Crystal record: BaCoSnTe4 (I-4)

BaCoSnTe4 was built from BaCoSnSe4 (I-4; itself made from BaFe2S4 by substitution) by replacing Se by Te.

How was it computed?
Structure relaxed by PBE in the program VASP.

Computing times, on virtual CPUs of a shared server
Method | k-points | One run
PBE (VASP) | 7×7×7 | 4.2 min on 8 CPUs
One run is the wall time to compute the 7-atom cell from scratch, at fixed geometry with those k-points, plus any analysis of its bands, orbitals and charges, which differs between methods.

A machine-learned potential finds that this structure, once disturbed, distorts and gains at least 54 meV per atom. The density of states is a broadened average over interpolated bands, and can be 20% or more from the value at the Fermi level itself. The orbitals' densities at the program's own Fermi level add up to more than the PBE density of states. Two such values in three are over 10% too low, and some by half. The spins were started parallel, and another order may lie lower.

What does the calculation predict?
Property | PBE
Formation energy (eV/atom) | −0.432
Spin moment per atom (μB) | 0.43
Volume per atom (Å³) | 36.14
Density of states at E_F (states/eV per atom) | 0.11

It has no band gap in PBE, and the states at the Fermi level are mainly Co d and Te p. The machine-learned potential SevenNet-0 has no result, as it relaxes the crystal to another structure.

Where are the atoms?
The crystal is tetragonal, I-4 (No. 82), with a = 8.789 Å, c = 6.550 Å. Its sites are Co 2c (0, 1/2, 1/4); Te 8g (0.198, 0.646, 0.024); Sn 2d (1/2, 0, 1/4); Ba 2a (0, 0, 0).